Relaxed structures: MnFeAs

Biaxial strain was applied to MnFeAs in the (001) plane. Positive strain is tensile. The atoms and the rest of the lattice relaxed, so that the only stress is the imposed one.

MnFeAs (P4/nmm), spin-polarized, relaxed in PBEsol (Quantum ESPRESSO):
{"group": "P4/nmm", "origin": 2, "cell": {"a": 3.657, "c": 5.769}, "sites": [["As", "2c", 0.25, 0.25, 0.2526], ["Fe", "2a", 0.25, 0.75, 0], ["Mn", "2c", 0.25, 0.25, 0.6722]]}

MnFeAs (P4/nmm), +0.5% biaxial strain in the (001) plane, spin-polarized, relaxed in PBEsol (Quantum ESPRESSO):
{"group": "P4/nmm", "origin": 2, "cell": {"a": 3.675, "c": 5.751}, "sites": [["As", "2c", 0.25, 0.25, 0.252], ["Fe", "2a", 0.25, 0.75, 0], ["Mn", "2c", 0.25, 0.25, 0.6736]]}

MnFeAs (P4/nmm), +1% biaxial strain in the (001) plane, spin-polarized, relaxed in PBEsol (Quantum ESPRESSO):
{"group": "P4/nmm", "origin": 2, "cell": {"a": 3.693, "c": 5.731}, "sites": [["As", "2c", 0.25, 0.25, 0.2514], ["Fe", "2a", 0.25, 0.75, 0], ["Mn", "2c", 0.25, 0.25, 0.6751]]}

MnFeAs (P4/nmm), +1.5% biaxial strain in the (001) plane, spin-polarized, relaxed in PBEsol (Quantum ESPRESSO):
{"group": "P4/nmm", "origin": 2, "cell": {"a": 3.712, "c": 5.711}, "sites": [["As", "2c", 0.25, 0.25, 0.2508], ["Fe", "2a", 0.25, 0.75, 0], ["Mn", "2c", 0.25, 0.25, 0.6767]]}

MnFeAs (P4/nmm), +1.5% biaxial strain in the (001) plane, other dimensions held, spin-polarized, relaxed in PBEsol (Quantum ESPRESSO):
{"group": "P4/nmm", "origin": 2, "cell": {"a": 3.712, "c": 5.768}, "sites": [["As", "2c", 0.25, 0.25, 0.2499], ["Fe", "2a", 0.25, 0.75, 0], ["Mn", "2c", 0.25, 0.25, 0.6754]]}
